Relaxed structures: CuSn2ZnO4

In CuSn2ZnO4, every Cu atom was replaced by Ca or Cd. Each began in the structure of CuSn2ZnO4, and the atoms and the lattice relaxed within its symmetry.

CdSn2ZnO4 (P4mm), held on the lattice of CuSn2ZnO4, relaxed in PBE+D3(BJ) (VASP):
{"group": "P4mm", "cell": {"a": 3.846, "c": 7.825}, "sites": [["Cd", "1a", 0, 0, 0.6724], ["O", "2c", 0, 0.5, 0.5298], ["O", "2c", 0, 0.5, 0.9435], ["Sn", "1a", 0, 0, 0.105], ["Sn", "1b", 0.5, 0.5, 0.3972], ["Zn", "1b", 0.5, 0.5, 0.8788]]}
